Crystal record: TaNb (Pmm2)

This crystal was derived from TaNb (Fd-3m) by rearranging the Nb and Ta atoms into a pattern of space group Pmm2.

Structure relaxed by r2SCAN in our DFT code. Also run on that structure: the hybrid HSE06 (our DFT code). Relaxed separately: PBEsol (our DFT code).

Computing times, on virtual CPUs of a shared AMD EPYC server
Method | k-points | One run
r2SCAN (our DFT code) | 9×9×6 | 2.6 min on 1 CPU
r2SCAN (VASP) | 9×9×6 | not given
PBEsol (our DFT code) | 9×9×6 | 88 s on 1 CPU
MS1 (VASP) | 9×9×6 | not given
r2SCAN+SOC (our DFT code) | 9×9×6 | 3 min on 2 CPUs
HSE06 (our DFT code) | 7×7×5 | 66 s on 6 CPUs
RPA@r2SCAN (VASP) | n/a | not given
One run is the wall time to compute the 8-atom cell from scratch, at fixed geometry with those k-points, plus any analysis of its bands, orbitals and charges, which differs between methods. The RPA's time for a cell covers about twenty starts of its program, on the primitive cell and several k-meshes, which count as one run.

HSE06 tends to make a metal's bands too wide and its moments too large, so a GGA is often nearer to measurement. The density of states is a broadened average over interpolated bands, and can be 20% or more from the value at the Fermi level itself.

{"space_group": "Pmm2 (No. 25)", "abc_angstrom": [4.664, 4.671, 6.619], "angles": [90, 90, 90], "sites": [["Nb", "1a", 0, 0, 0.9993], ["Nb", "1d", 0.5, 0.5, 0.5007], ["Nb", "1b", 0, 0.5, 0.7493], ["Ta", "1c", 0.5, 0, 0.2505], ["Ta", "1b", 0, 0.5, 0.2505], ["Ta", "1c", 0.5, 0, 0.7496], ["Nb", "1a", 0, 0, 0.5006], ["Ta", "1d", 0.5, 0.5, 0.9995]]}

Formation energy (eV/atom): r2SCAN gives 0.003, PBEsol gives −0.001
Volume per atom (Å³): r2SCAN gives 18.03, PBEsol gives 17.60
Bulk modulus (GPa): PBEsol gives 195
Density of states within 0.4 eV of E_F (states/eV per atom): r2SCAN gives 1.34, HSE06 gives 1.15, PBEsol gives 1.37
Shear modulus (GPa): PBEsol gives 55
Debye temperature from elasticity (K): PBEsol gives 267

It has no band gap in r2SCAN, and the states at the Fermi level are mainly Nb d and Ta d. It has none in HSE06 either. The machine-learned potential PET-OMat-S disagrees on the shear modulus, giving 19 GPa.

A sample of this composition has been made, with a cell that fits Im-3m (quoted by Pechin, 1958).

At 0 K, PBEsol finds no imaginary vibration at the zone centre. In r2SCAN another ordering, of space group P4/nmm, lies 6 meV/atom lower. The RPA's numerical error is about 5 meV per atom in a crystal with a clear gap and 15 in one without, or at times three times that, so it doesn't resolve smaller differences. Between two structures, the frozen 4f shell of Ta can add up to 5 meV per atom for each 1% by which their volumes differ. In RPA@r2SCAN (VASP), at the r2SCAN geometry, this crystal's formation energy from the elements is 0.004 eV/atom, and another ordering, of space group I41/amd, lies within 1 meV/atom of this one.